Crystal record: Rb2SbSeCl5 (I4mm)

This crystal was derived from Rb2NbSeCl5 (I4mm) by replacing Nb by Sb.

Method
HSE06: hybrid DFT (VASP), gave the structure
r2SCAN: meta-GGA DFT (VASP), relaxed for itself
PET-MAD-S 1.6: machine-learned potential, relaxed for itself
LAK: meta-GGA DFT (VASP), at the HSE06 geometry

Computing times, on virtual CPUs of a shared AMD EPYC server
Method | k-points | One run
HSE06 (VASP) | 2×2×2 | 5.4 min on 2 CPUs
r2SCAN (VASP) | 5×5×5 | 3.3 min on 2 CPUs
LAK (VASP) | 5×5×5 | 7 min on 1 CPU
r2SCANh (VASP) | 3×3×3 | 2.3 min on 16 CPUs
PET-MAD-S 1.6 | n/a | under 1 s on 1 CPU
One run is the wall time to compute the 9-atom cell from scratch, at fixed geometry with those k-points, plus any analysis of its bands, orbitals and charges, which differs between methods. Semilocal runs correct the energies, forces and stresses of HSE06 (VASP) for a coarse k-mesh, and a single run's time leaves them out.

Spin-orbit coupling is left out of the properties listed below, though the crystal holds Sb. Optical values are for the mean permittivity over polarisations, from direct transitions, broadened by 0.1 eV or more, and lack excitons, local fields and phonons. They have a k-mesh of their own (8×8×8), which can leave them a few per cent off. For HSE06 they come from its own bands, often on a coarser mesh. In tests on transparent crystals, the index at 589 nm was typically 11% too high in PBEsol and 6% too high in r2SCAN, and 3 or 4% off with the hybrid HSE06. In tests on known crystals, the index and extinction at 193 nm were typically 0.1 off, and at times 0.6. A method whose gap is too narrow can find absorption in a crystal that is really transparent at that wavelength. The HSE06 k-mesh is coarse, which can put its gap about 0.05 eV off.

Structure
data_Rb2SbSeCl5
_symmetry_space_group_name_H-M 'I4mm'
_symmetry_Int_Tables_number 107
_cell_length_a 7.3
_cell_length_b 7.3
_cell_length_c 10.752
_cell_angle_alpha 90
_cell_angle_beta 90
_cell_angle_gamma 90
loop_
_atom_site_label
_atom_site_fract_x
_atom_site_fract_y
_atom_site_fract_z
Cl1 0 0 0.4618
Cl2 0.2367 0.2367 0.257
Se1 0 0 0.0067
Rb1 0 0.5 0.4962
Sb1 0 0 0.2336

Sb has 5 Cl at 2.45 to 2.46 and 1 Se at 2.44 Å.

Stability
At 0 K, PET-MAD-S 1.6 finds no imaginary vibration in a supercell of 72 atoms.

Properties
Property | HSE06 | r2SCAN | PET-MAD-S 1.6 | LAK
Band gap (eV) | 1.19 | 0.26 | n/a | 0.68
Formation energy (eV/atom) | −1.226 | −1.366 | −1.386 | n/a
Volume per atom (Å³) | 31.83 | 30.39 | 30.18 | n/a
Reflectance at 589 nm (%) | 9.5 | 10.1 | n/a | 8.7
Refractive index at 589 nm | 1.89 | 1.93 | n/a | 1.84
Extinction coefficient at 193 nm | 0.15 | 1.04 | n/a | 1.07

In HSE06 the valence edge is mainly Se p; the conduction edge is mainly Sb s and Cl p.